Relaxed structures: NiFe

In NiFe, every Fe atom was replaced by Mn or W. Each began in the structure of NiFe, and the atoms and the lattice relaxed within its symmetry.

NiW (P4/mmm), held on the lattice of NiFe, spin-polarized, relaxed in PBEsol:
{"group": "P4/mmm", "cell": {"a": 2.468, "c": 3.533}, "sites": [["Ni", "1d", 0.5, 0.5, 0.5], ["W", "1a", 0, 0, 0]]}
